Relaxed structures: Pt3S2Se4

The S and Se atoms of Pt3S2Se4 were arranged in different patterns on the sites that they share. All patterns used one cell of 9 atoms with 6 of these sites, and the atoms and the lattice relaxed.

Pt3S2Se4 (C2/m), C2/m order with 50% unlike pairs, relaxed in PBE+D3(BJ) (VASP):
{"group": "C2/m", "cell": {"a": 11.529, "b": 3.701, "c": 8.032, "beta": 93.18}, "sites": [["Pt", "2b", 0, 0.5, 0], ["Pt", "4i", 0.1662, 0, 0.3299], ["S", "4i", 0.0242, 0, 0.8106], ["Se", "4i", 0.132, 0.5, 0.5341], ["Se", "4i", 0.204, 0.5, 0.1296]]}

Pt3S2Se4 (C2/m), C2/m order with 44% unlike pairs, relaxed in PBE+D3(BJ) (VASP):
{"group": "C2/m", "cell": {"a": 11.544, "b": 3.708, "c": 8.036, "beta": 93.41}, "sites": [["Pt", "2a", 0, 0, 0], ["Pt", "4i", 0.1632, 0.5, 0.3292], ["S", "4i", 0.1891, 0, 0.14], ["Se", "4i", 0.0405, 0.5, 0.8007], ["Se", "4i", 0.1342, 0, 0.5331]]}

Pt3S2Se4 (C2/m), C2/m order with 39% unlike pairs, relaxed in PBE+D3(BJ) (VASP):
{"group": "C2/m", "cell": {"a": 11.526, "b": 3.707, "c": 7.989, "beta": 92.67}, "sites": [["Pt", "2d", 0, 0.5, 0.5], ["Pt", "4i", 0.169, 0, 0.8419], ["S", "4i", 0.1382, 0.5, 0.0295], ["Se", "4i", 0.0327, 0, 0.2941], ["Se", "4i", 0.2013, 0.5, 0.6374]]}
